Relaxed structures: USn

A uniaxial stress strained USn along [0001]. Positive strain is tensile. The atoms and the rest of the lattice relaxed, so that the only stress is the imposed one.

USn (R-3m), spin-polarized, relaxed in LDA (VASP):
{"group": "R-3m", "cell": {"a": 3.056, "c": 16.418}, "sites": [["Sn", "3b", 0, 0, 0.5], ["U", "3a", 0, 0, 0]]}

USn (R-3m), spin-polarized, relaxed in SOGGA (VASP):
{"group": "R-3m", "cell": {"a": 3.061, "c": 16.418}, "sites": [["Sn", "3b", 0, 0, 0.5], ["U", "3a", 0, 0, 0]]}

USn (R-3m), +0.8% uniaxial strain along [0001], spin-polarized, relaxed in PBEsol (our DFT code):
{"group": "R-3m", "cell": {"a": 3.077, "c": 16.674}, "sites": [["Sn", "3b", 0, 0, 0.5], ["U", "3a", 0, 0, 0]]}

USn (R-3m), +0.8% uniaxial strain along [0001], spin-polarized, relaxed in LDA (VASP):
{"group": "R-3m", "cell": {"a": 3.051, "c": 16.55}, "sites": [["Sn", "3b", 0, 0, 0.5], ["U", "3a", 0, 0, 0]]}

USn (R-3m), +0.8% uniaxial strain along [0001], spin-polarized, relaxed in r2SCAN (our DFT code):
{"group": "R-3m", "cell": {"a": 3.123, "c": 17.031}, "sites": [["Sn", "3b", 0, 0, 0.5], ["U", "3a", 0, 0, 0]]}

USn (R-3m), +0.8% uniaxial strain along [0001], spin-polarized, relaxed in HSE06 (our DFT code) (doubtful: it relaxed to a cell whose proportions differ from the given one's by over 8%):
{"group": "R-3m", "cell": {"a": 3.313, "c": 16.358}, "sites": [["Sn", "3b", 0, 0, 0.5], ["U", "3a", 0, 0, 0]]}

USn (R-3m), +1.6% uniaxial strain along [0001], spin-polarized, relaxed in PBEsol (our DFT code):
{"group": "R-3m", "cell": {"a": 3.074, "c": 16.806}, "sites": [["Sn", "3b", 0, 0, 0.5], ["U", "3a", 0, 0, 0]]}

USn (R-3m), +1.6% uniaxial strain along [0001], spin-polarized, relaxed in LDA (VASP):
{"group": "R-3m", "cell": {"a": 3.047, "c": 16.681}, "sites": [["Sn", "3b", 0, 0, 0.5], ["U", "3a", 0, 0, 0]]}

USn (R-3m), +1.6% uniaxial strain along [0001], spin-polarized, relaxed in r2SCAN (our DFT code):
{"group": "R-3m", "cell": {"a": 3.117, "c": 17.167}, "sites": [["Sn", "3b", 0, 0, 0.5], ["U", "3a", 0, 0, 0]]}

USn (R-3m), +1.6% uniaxial strain along [0001], spin-polarized, relaxed in HSE06 (our DFT code) (doubtful: it relaxed to a cell whose proportions differ from the given one's by over 8%):
{"group": "R-3m", "cell": {"a": 3.306, "c": 16.488}, "sites": [["Sn", "3b", 0, 0, 0.5], ["U", "3a", 0, 0, 0]]}

USn (R-3m), +2.4% uniaxial strain along [0001], spin-polarized, relaxed in PBEsol (our DFT code):
{"group": "R-3m", "cell": {"a": 3.07, "c": 16.938}, "sites": [["Sn", "3b", 0, 0, 0.5], ["U", "3a", 0, 0, 0]]}

USn (R-3m), +2.4% uniaxial strain along [0001], spin-polarized, relaxed in LDA (VASP):
{"group": "R-3m", "cell": {"a": 3.043, "c": 16.813}, "sites": [["Sn", "3b", 0, 0, 0.5], ["U", "3a", 0, 0, 0]]}

USn (R-3m), +2.4% uniaxial strain along [0001], spin-polarized, relaxed in SOGGA (VASP):
{"group": "R-3m", "cell": {"a": 3.049, "c": 16.812}, "sites": [["Sn", "3b", 0, 0, 0.5], ["U", "3a", 0, 0, 0]]}

USn (R-3m), +2.4% uniaxial strain along [0001], spin-polarized, relaxed in r2SCAN (our DFT code):
{"group": "R-3m", "cell": {"a": 3.112, "c": 17.302}, "sites": [["Sn", "3b", 0, 0, 0.5], ["U", "3a", 0, 0, 0]]}

USn (R-3m), +2.4% uniaxial strain along [0001], spin-polarized, relaxed in HSE06 (our DFT code) (doubtful: it relaxed to a cell whose proportions differ from the given one's by over 8%):
{"group": "R-3m", "cell": {"a": 3.3, "c": 16.618}, "sites": [["Sn", "3b", 0, 0, 0.5], ["U", "3a", 0, 0, 0]]}

USn (R-3m), +2.4% uniaxial strain along [0001], other dimensions held, spin-polarized, relaxed in PBEsol (our DFT code):
{"group": "R-3m", "cell": {"a": 3.082, "c": 16.938}, "sites": [["Sn", "3b", 0, 0, 0.5], ["U", "3a", 0, 0, 0]]}

USn (R-3m), +2.4% uniaxial strain along [0001], other dimensions held, spin-polarized, relaxed in LDA (VASP):
{"group": "R-3m", "cell": {"a": 3.056, "c": 16.813}, "sites": [["Sn", "3b", 0, 0, 0.5], ["U", "3a", 0, 0, 0]]}

USn (R-3m), +2.4% uniaxial strain along [0001], other dimensions held, spin-polarized, relaxed in r2SCAN (our DFT code):
{"group": "R-3m", "cell": {"a": 3.128, "c": 17.302}, "sites": [["Sn", "3b", 0, 0, 0.5], ["U", "3a", 0, 0, 0]]}

USn (R-3m), +2.4% uniaxial strain along [0001], other dimensions held, spin-polarized, relaxed in HSE06 (our DFT code) (doubtful: it relaxed to a cell whose proportions differ from the given one's by over 8%):
{"group": "R-3m", "cell": {"a": 3.321, "c": 16.618}, "sites": [["Sn", "3b", 0, 0, 0.5], ["U", "3a", 0, 0, 0]]}
